Relaxed structures: RhNi2Zn3

In RhNi2Zn3, one Ni atom in 8 was replaced by Co, Pt or Au. All runs used one cell of 24 atoms, in which the atoms and the lattice relaxed.

RhNi2Zn3 (P4/mmm), relaxed in PBEsol:
{"group": "P4/mmm", "cell": {"a": 2.917, "c": 8.488}, "sites": [["Ni", "2g", 0, 0, 0.3407], ["Rh", "1a", 0, 0, 0], ["Zn", "1d", 0.5, 0.5, 0.5], ["Zn", "2h", 0.5, 0.5, 0.1776]]}

RhNi2Zn3 (P4/mmm), relaxed in HSE06:
{"group": "P4/mmm", "cell": {"a": 2.939, "c": 8.585}, "sites": [["Ni", "2g", 0, 0, 0.34], ["Rh", "1a", 0, 0, 0], ["Zn", "1d", 0.5, 0.5, 0.5], ["Zn", "2h", 0.5, 0.5, 0.1746]]}

Co substituting for Ni in RhNi2Zn3 (P4/mmm), 1 in 8, relaxed in r2SCAN:
{"group": "I4mm", "cell": {"a": 5.827, "c": 17.15}, "sites": [["Co", "2a", 0, 0, 0.1706], ["Ni", "2a", 0, 0, 0.33], ["Ni", "2a", 0, 0, 0.6708], ["Ni", "2a", 0, 0, 0.8289], ["Ni", "4b", 0, 0.5, 0.1705], ["Ni", "4b", 0, 0.5, 0.3297], ["Rh", "2a", 0, 0, 0.5002], ["Rh", "2a", 0, 0, 0.9998], ["Rh", "4b", 0, 0.5, 0.4998], ["Zn", "8c", 0.2488, 0.2488, 0.2498], ["Zn", "8c", 0.2496, 0.2496, 0.089], ["Zn", "8c", 0.2499, 0.2499, 0.9112]]}

Co substituting for Ni in RhNi2Zn3 (P4/mmm), 1 in 8, relaxed in PBEsol:
{"group": "I4mm", "cell": {"a": 5.815, "c": 17.066}, "sites": [["Co", "2a", 0, 0, 0.1706], ["Ni", "2a", 0, 0, 0.3299], ["Ni", "2a", 0, 0, 0.6707], ["Ni", "2a", 0, 0, 0.829], ["Ni", "4b", 0, 0.5, 0.1704], ["Ni", "4b", 0, 0.5, 0.3297], ["Rh", "2a", 0, 0, 0.5003], ["Rh", "2a", 0, 0, 0.9999], ["Rh", "4b", 0, 0.5, 0.4997], ["Zn", "8c", 0.2491, 0.2491, 0.2498], ["Zn", "8c", 0.2496, 0.2496, 0.089], ["Zn", "8c", 0.2499, 0.2499, 0.9111]]}

Co substituting for Ni in RhNi2Zn3 (P4/mmm), 1 in 8, relaxed in HSE06:
{"group": "I4mm", "cell": {"a": 5.857, "c": 17.253}, "sites": [["Co", "2a", 0, 0, 0.1702], ["Ni", "2a", 0, 0, 0.3307], ["Ni", "2a", 0, 0, 0.6707], ["Ni", "2a", 0, 0, 0.829], ["Ni", "4b", 0, 0.5, 0.1701], ["Ni", "4b", 0, 0.5, 0.33], ["Rh", "2a", 0, 0, 0.5004], ["Rh", "2a", 0, 0, 0.9997], ["Rh", "4b", 0, 0.5, 0.4997], ["Zn", "8c", 0.2478, 0.2478, 0.2495], ["Zn", "8c", 0.2493, 0.2493, 0.088], ["Zn", "8c", 0.25, 0.25, 0.9125]]}

Pt substituting for Ni in RhNi2Zn3 (P4/mmm), 1 in 8, relaxed in r2SCAN:
{"group": "I4mm", "cell": {"a": 5.877, "c": 17.213}, "sites": [["Ni", "2a", 0, 0, 0.3305], ["Ni", "2a", 0, 0, 0.6698], ["Ni", "2a", 0, 0, 0.8325], ["Ni", "4b", 0, 0.5, 0.1705], ["Ni", "4b", 0, 0.5, 0.3309], ["Pt", "2a", 0, 0, 0.1709], ["Rh", "2a", 0, 0, 0.4974], ["Rh", "2a", 0, 0, 0.9988], ["Rh", "4b", 0, 0.5, 0.4988], ["Zn", "8c", 0.2427, 0.2427, 0.7525], ["Zn", "8c", 0.2446, 0.2446, 0.586], ["Zn", "8c", 0.2499, 0.2499, 0.9114]]}

Pt substituting for Ni in RhNi2Zn3 (P4/mmm), 1 in 8, relaxed in PBEsol:
{"group": "I4mm", "cell": {"a": 5.863, "c": 17.126}, "sites": [["Ni", "2a", 0, 0, 0.3303], ["Ni", "2a", 0, 0, 0.6698], ["Ni", "2a", 0, 0, 0.8326], ["Ni", "4b", 0, 0.5, 0.1705], ["Ni", "4b", 0, 0.5, 0.3309], ["Pt", "2a", 0, 0, 0.1708], ["Rh", "2a", 0, 0, 0.4973], ["Rh", "2a", 0, 0, 0.9991], ["Rh", "4b", 0, 0.5, 0.4988], ["Zn", "8c", 0.2428, 0.2428, 0.7525], ["Zn", "8c", 0.2445, 0.2445, 0.5861], ["Zn", "8c", 0.2498, 0.2498, 0.9113]]}

Pt substituting for Ni in RhNi2Zn3 (P4/mmm), 1 in 8, relaxed in HSE06:
{"group": "I4mm", "cell": {"a": 5.905, "c": 17.326}, "sites": [["Ni", "2a", 0, 0, 0.3307], ["Ni", "2a", 0, 0, 0.6696], ["Ni", "2a", 0, 0, 0.8324], ["Ni", "4b", 0, 0.5, 0.17], ["Ni", "4b", 0, 0.5, 0.3314], ["Pt", "2a", 0, 0, 0.1707], ["Rh", "2a", 0, 0, 0.4977], ["Rh", "2a", 0, 0, 0.9989], ["Rh", "4b", 0, 0.5, 0.4987], ["Zn", "8c", 0.2434, 0.2434, 0.7524], ["Zn", "8c", 0.2454, 0.2454, 0.5847], ["Zn", "8c", 0.2498, 0.2498, 0.9128]]}

Au substituting for Ni in RhNi2Zn3 (P4/mmm), 1 in 8, relaxed in r2SCAN:
{"group": "I4mm", "cell": {"a": 5.919, "c": 17.114}, "sites": [["Au", "2a", 0, 0, 0.1704], ["Ni", "2a", 0, 0, 0.3302], ["Ni", "2a", 0, 0, 0.6698], ["Ni", "2a", 0, 0, 0.8342], ["Ni", "4b", 0, 0.5, 0.1707], ["Ni", "4b", 0, 0.5, 0.3307], ["Rh", "2a", 0, 0, 0.4953], ["Rh", "2a", 0, 0, 0.9999], ["Rh", "4b", 0, 0.5, 0.4989], ["Zn", "8c", 0.2399, 0.2399, 0.7533], ["Zn", "8c", 0.2411, 0.2411, 0.5851], ["Zn", "8c", 0.2493, 0.2493, 0.9115]]}

Au substituting for Ni in RhNi2Zn3 (P4/mmm), 1 in 8, relaxed in PBEsol:
{"group": "I4mm", "cell": {"a": 5.904, "c": 17.02}, "sites": [["Au", "2a", 0, 0, 0.1704], ["Ni", "2a", 0, 0, 0.3301], ["Ni", "2a", 0, 0, 0.6698], ["Ni", "2a", 0, 0, 0.8342], ["Ni", "4b", 0, 0.5, 0.1706], ["Ni", "4b", 0, 0.5, 0.3307], ["Rh", "2a", 0, 0, 0.0001], ["Rh", "2a", 0, 0, 0.4953], ["Rh", "4b", 0, 0.5, 0.4989], ["Zn", "8c", 0.2401, 0.2401, 0.7533], ["Zn", "8c", 0.2412, 0.2412, 0.5853], ["Zn", "8c", 0.2493, 0.2493, 0.9114]]}

Au substituting for Ni in RhNi2Zn3 (P4/mmm), 1 in 8, relaxed in HSE06:
{"group": "I4mm", "cell": {"a": 5.949, "c": 17.228}, "sites": [["Au", "2a", 0, 0, 0.17], ["Ni", "2a", 0, 0, 0.3302], ["Ni", "2a", 0, 0, 0.6695], ["Ni", "2a", 0, 0, 0.8342], ["Ni", "4b", 0, 0.5, 0.1703], ["Ni", "4b", 0, 0.5, 0.3312], ["Rh", "2a", 0, 0, 0.0003], ["Rh", "2a", 0, 0, 0.4955], ["Rh", "4b", 0, 0.5, 0.4988], ["Zn", "8c", 0.2402, 0.2402, 0.7534], ["Zn", "8c", 0.2415, 0.2415, 0.5837], ["Zn", "8c", 0.2492, 0.2492, 0.9128]]}
